Hf2ZrCo3 (P4/mmm)

The starting structure is a calculated one from the Alexandria database (agm003439777).

PBEsol: plane-wave DFT (VASP), gave the structure
HSE06: hybrid DFT (our DFT code), at the PBEsol geometry
MACE-MPA-0: machine-learned potential, relaxed for itself

Computing times, on virtual CPUs of a shared AMD EPYC server
Method | k-points | One run
PBEsol (VASP) | 12×12×4 | not given
r2SCAN (our DFT code) | 12×12×4 | 77 s on 2 CPUs
HSE06 (our DFT code) | 10×10×3 | 53 s on 8 CPUs
HSEsol (our DFT code) | 10×10×3 | 56 s on 8 CPUs
MACE-MPA-0 | n/a | under 1 s on 1 CPU
PBEsol+DMFT (w2dynamics) | 14×14×4 | not given
One run is the wall time to compute the 6-atom cell from scratch, at fixed geometry with those k-points, plus any analysis of its bands, orbitals and charges, which differs between methods. DMFT's k-points and times are for primitive cells, which can have fewer atoms, and one run covers its bands and all the iterations of its loop.

The anisotropy is the energy with the spins across an axis, as a mean over such directions, less that with them along it. Here that axis is the crystal's main axis of symmetry. It is the spin-orbit part alone, with no dipolar or shape energy, for a perfectly ordered crystal at 0 K, from the magnetic force theorem on a finer k-mesh than the one listed (in the first method, 21×21×7). In tests on 17 metals, PBEsol gave the measured sign for 16, but came within a factor of two for only 10. HSE06 tends to make a metal's bands too wide and its moments too large, so a GGA is often nearer to measurement. The spins were started parallel, and another order may lie lower.

{"space_group": "P4/mmm (No. 123)", "abc_angstrom": [3.111, 3.111, 9.393], "angles": [90, 90, 90], "sites": [["Co", "1d", 0.5, 0.5, 0.5], ["Co", "2h", 0.5, 0.5, 0.1749], ["Zr", "1a", 0, 0, 0], ["Hf", "2g", 0, 0, 0.3345]]}

Property | PBEsol | HSE06 | MACE-MPA-0
Formation energy (eV/atom) | −0.376 | n/a | −0.355
Spin moment per atom (μB) | 0.22 | 0.48 | n/a
Volume per atom (Å³) | 15.15 | n/a | 15.84
Magnetocrystalline anisotropy (positive for an easy axis), in meV/atom | −0.020 | n/a | n/a

It has no band gap in PBEsol. It has none in HSE06 or HSEsol either. With 16×16×5 k-points in place of 12×12×4, PBEsol gives a spin moment per atom of 0.18 μB. All-electron LDA in the program FLEUR disagrees on the spin moment per atom, giving 0.00 μB. LDA in our DFT code disagrees on the spin moment per atom, giving 0.00 μB. Dynamical mean-field theory (PBEsol+DMFT in w2dynamics; U = 7.3 eV and J = 0.88 eV on Co d) describes the paramagnet at 600 K. Such results depend on U and J. The paramagnet is a Fermi liquid. It has a mass enhancement of 1.6 and no large unscreened d moment.

At 0 K, PBEsol finds no imaginary vibration at the zone centre.